Relaxed structures: CsAgAlF6

In CsAgAlF6, every Ag atom was replaced by Cu or Au. Each began in the structure of CsAgAlF6, and the atoms and the lattice relaxed within its symmetry.

CsAgAlF6 (C2), relaxed in r2SCAN+rVV10:
{"group": "C2", "cell": {"a": 5.621, "b": 9.288, "c": 6.245, "beta": 91.23}, "sites": [["Ag", "2b", 0, 0.6719, 0.5], ["Al", "2b", 0, 0.3358, 0.5], ["Cs", "2a", 0, 0.9955, 0], ["F", "4c", 0.1105, 0.4845, 0.6719], ["F", "4c", 0.1279, 0.2119, 0.6829], ["F", "4c", 0.22, 0.8344, 0.6473]]}

CsCuAlF6 (C2), spin-polarized, relaxed in PBEsol (doubtful: two programs disagree under PBEsol):
{"group": "C2", "cell": {"a": 5.356, "b": 8.747, "c": 6.435, "beta": 91.73}, "sites": [["Al", "2b", 0, 0.3357, 0.5], ["Cs", "2a", 0, 0.9914, 0], ["Cu", "2b", 0, 0.6725, 0.5], ["F", "4c", 0.1105, 0.4993, 0.6635], ["F", "4c", 0.145, 0.2081, 0.6804], ["F", "4c", 0.2045, 0.8253, 0.6424]]}

CsCuAlF6 (C2), spin-polarized, relaxed in r2SCAN+rVV10:
{"group": "C2", "cell": {"a": 5.292, "b": 8.678, "c": 6.459, "beta": 91.61}, "sites": [["Al", "2b", 0, 0.3367, 0.5], ["Cs", "2a", 0, 0.9896, 0], ["Cu", "2b", 0, 0.6732, 0.5], ["F", "4c", 0.113, 0.4992, 0.6625], ["F", "4c", 0.1467, 0.2063, 0.6767], ["F", "4c", 0.2048, 0.8271, 0.6426]]}

CsCuAlF6 (C2), spin-polarized, relaxed in HSE06:
{"group": "C2", "cell": {"a": 5.363, "b": 8.81, "c": 6.521, "beta": 91.43}, "sites": [["Al", "2b", 0, 0.3368, 0.5], ["Cs", "2a", 0, 0.9933, 0], ["Cu", "2b", 0, 0.6724, 0.5], ["F", "4c", 0.1086, 0.4982, 0.6607], ["F", "4c", 0.1457, 0.2087, 0.6747], ["F", "4c", 0.2063, 0.8242, 0.6405]]}

CsAuAlF6 (C2), relaxed in PBEsol (doubtful: two programs disagree under PBEsol):
{"group": "C2", "cell": {"a": 5.774, "b": 9.435, "c": 6.215, "beta": 91.64}, "sites": [["Al", "2b", 0, 0.3335, 0.5], ["Au", "2b", 0, 0.6698, 0.5], ["Cs", "2a", 0, 0.9938, 0], ["F", "4c", 0.108, 0.4838, 0.6721], ["F", "4c", 0.1088, 0.2148, 0.6947], ["F", "4c", 0.2139, 0.8352, 0.6357]]}

CsAuAlF6 (C2), relaxed in r2SCAN+rVV10:
{"group": "C2", "cell": {"a": 5.729, "b": 9.424, "c": 6.159, "beta": 91.51}, "sites": [["Al", "2b", 0, 0.3345, 0.5], ["Au", "2b", 0, 0.6698, 0.5], ["Cs", "2a", 0, 0.9889, 0], ["F", "4c", 0.1059, 0.4834, 0.6747], ["F", "4c", 0.1068, 0.2148, 0.695], ["F", "4c", 0.2133, 0.8376, 0.6334]]}

CsAuAlF6 (C2), relaxed in HSE06:
{"group": "C2", "cell": {"a": 5.836, "b": 9.455, "c": 6.298, "beta": 91.71}, "sites": [["Al", "2b", 0, 0.3339, 0.5], ["Au", "2b", 0, 0.6705, 0.5], ["Cs", "2a", 0, 0.9943, 0], ["F", "4c", 0.1062, 0.4839, 0.6686], ["F", "4c", 0.1077, 0.2155, 0.6904], ["F", "4c", 0.2172, 0.8337, 0.6323]]}

CsCuAlF6 (C2), held on the lattice of CsAgAlF6, spin-polarized, relaxed in r2SCAN (doubtful: two programs disagree under PBEsol):
{"group": "C2", "cell": {"a": 5.651, "b": 9.327, "c": 6.324, "beta": 91.19}, "sites": [["Al", "2b", 0, 0.337, 0.5], ["Cs", "2a", 0, 0.9923, 0], ["Cu", "2b", 0, 0.6686, 0.5], ["F", "4c", 0.0964, 0.4979, 0.6631], ["F", "4c", 0.1311, 0.2191, 0.687], ["F", "4c", 0.204, 0.8164, 0.6323]]}

CsCuAlF6 (C2), held on the lattice of CsAgAlF6, spin-polarized, relaxed in PBEsol (doubtful: two programs disagree under PBEsol):
{"group": "C2", "cell": {"a": 5.656, "b": 9.333, "c": 6.266, "beta": 91.22}, "sites": [["Al", "2b", 0, 0.3361, 0.5], ["Cs", "2a", 0, 0.9942, 0], ["Cu", "2b", 0, 0.6677, 0.5], ["F", "4c", 0.0975, 0.4982, 0.6645], ["F", "4c", 0.1296, 0.2195, 0.6916], ["F", "4c", 0.2023, 0.8157, 0.6336]]}

CsCuAlF6 (C2), held on the lattice of CsAgAlF6, spin-polarized, relaxed in r2SCAN+rVV10:
{"group": "C2", "cell": {"a": 5.621, "b": 9.288, "c": 6.245, "beta": 91.23}, "sites": [["Al", "2b", 0, 0.3372, 0.5], ["Cs", "2a", 0, 0.9912, 0], ["Cu", "2b", 0, 0.669, 0.5], ["F", "4c", 0.097, 0.4982, 0.6653], ["F", "4c", 0.1338, 0.2183, 0.6881], ["F", "4c", 0.2042, 0.8172, 0.6351]]}

CsCuAlF6 (C2), held on the lattice of CsAgAlF6, spin-polarized, relaxed in HSE06:
{"group": "C2", "cell": {"a": 5.711, "b": 9.344, "c": 6.357, "beta": 91.37}, "sites": [["Al", "2b", 0, 0.3369, 0.5], ["Cs", "2a", 0, 0.9941, 0], ["Cu", "2b", 0, 0.6688, 0.5], ["F", "4c", 0.094, 0.4976, 0.663], ["F", "4c", 0.128, 0.2193, 0.6867], ["F", "4c", 0.2052, 0.8156, 0.6295]]}
